Relaxed structures: HfTiSe4

A uniaxial stress strained a sheet of HfTiSe4 along a shortest lattice vector. Positive strain is tensile. The atoms and the rest of the lattice relaxed, so that the only stress is the imposed one.

A sheet of HfTiSe4, relaxed in PBE (GPAW):
6
Lattice="0 -6.3425 0 3.6625 0 0 0 0 16.1818" pbc="T T F"
Se 1.831 -5.226 6.512
Se 0 -2.178 6.558
Ti 1.831 -3.174 8.098
Hf 0 -0.002 8.098
Se 0 -4.17 9.638
Se 1.831 -1.121 9.684

A sheet of HfTiSe4, relaxed in LDA (SIESTA):
6
Lattice="0 -6.2056 0 3.5835 0 0 0 0 16.1818" pbc="T T F"
Se 1.792 -5.119 6.521
Se 0 -2.125 6.563
Ti 1.792 -3.105 8.098
Hf 0 -0.002 8.098
Se 0 -4.085 9.633
Se 1.792 -1.091 9.674

A sheet of HfTiSe4, +1% uniaxial strain along a shortest lattice vector, relaxed in PBE (GPAW):
6
Lattice="0 -6.3303 0 3.6991 0 0 0 0 16.1818" pbc="T T F"
Se 1.85 -5.222 6.519
Se 0 -2.179 6.564
Ti 1.85 -3.167 8.098
Hf 0 -0.002 8.098
Se 0 -4.156 9.632
Se 1.85 -1.112 9.677

A sheet of HfTiSe4, +1% uniaxial strain along a shortest lattice vector, relaxed in LDA (SIESTA):
6
Lattice="0 -6.1933 0 3.6193 0 0 0 0 16.1818" pbc="T T F"
Se 1.81 -5.115 6.528
Se 0 -2.126 6.568
Ti 1.81 -3.099 8.098
Hf 0 -0.002 8.098
Se 0 -4.072 9.628
Se 1.81 -1.082 9.668

A sheet of HfTiSe4, +2% uniaxial strain along a shortest lattice vector, relaxed in PBE (GPAW):
6
Lattice="0 -6.3178 0 3.7357 0 0 0 0 16.1818" pbc="T T F"
Se 1.868 -5.218 6.526
Se 0 -2.18 6.569
Ti 1.868 -3.161 8.098
Hf 0 -0.002 8.098
Se 0 -4.142 9.626
Se 1.868 -1.105 9.669

A sheet of HfTiSe4, +2% uniaxial strain along a shortest lattice vector, relaxed in LDA (SIESTA):
6
Lattice="0 -6.1812 0 3.6552 0 0 0 0 16.1818" pbc="T T F"
Se 1.828 -5.112 6.535
Se 0 -2.128 6.574
Ti 1.828 -3.093 8.098
Hf 0 -0.002 8.098
Se 0 -4.058 9.622
Se 1.828 -1.074 9.661

A sheet of HfTiSe4, +4% uniaxial strain along a shortest lattice vector, relaxed in PBE (GPAW):
6
Lattice="0 -6.2922 0 3.809 0 0 0 0 16.1818" pbc="T T F"
Se 1.904 -5.207 6.54
Se 0 -2.182 6.58
Ti 1.904 -3.148 8.098
Hf 0 -0.002 8.098
Se 0 -4.115 9.616
Se 1.904 -1.089 9.655

A sheet of HfTiSe4, +4% uniaxial strain along a shortest lattice vector, relaxed in LDA (SIESTA):
6
Lattice="0 -6.1575 0 3.7268 0 0 0 0 16.1818" pbc="T T F"
Se 1.863 -5.104 6.549
Se 0 -2.131 6.586
Ti 1.863 -3.081 8.098
Hf 0 -0.002 8.098
Se 0 -4.031 9.61
Se 1.863 -1.058 9.646

A sheet of HfTiSe4, +4% uniaxial strain along a shortest lattice vector, other dimensions held, relaxed in PBE (GPAW):
6
Lattice="0 -6.3425 0 3.809 0 0 0 0 16.1818" pbc="T T F"
Se 1.904 -5.245 6.547
Se 0 -2.195 6.587
Ti 1.904 -3.173 8.098
Hf 0 -0.002 8.098
Se 0 -4.152 9.609
Se 1.904 -1.102 9.649

A sheet of HfTiSe4, +4% uniaxial strain along a shortest lattice vector, other dimensions held, relaxed in LDA (SIESTA):
6
Lattice="0 -6.2057 0 3.7268 0 0 0 0 16.1818" pbc="T T F"
Se 1.863 -5.14 6.556
Se 0 -2.143 6.592
Ti 1.863 -3.105 8.098
Hf 0 -0.002 8.098
Se 0 -4.067 9.604
Se 1.863 -1.07 9.64
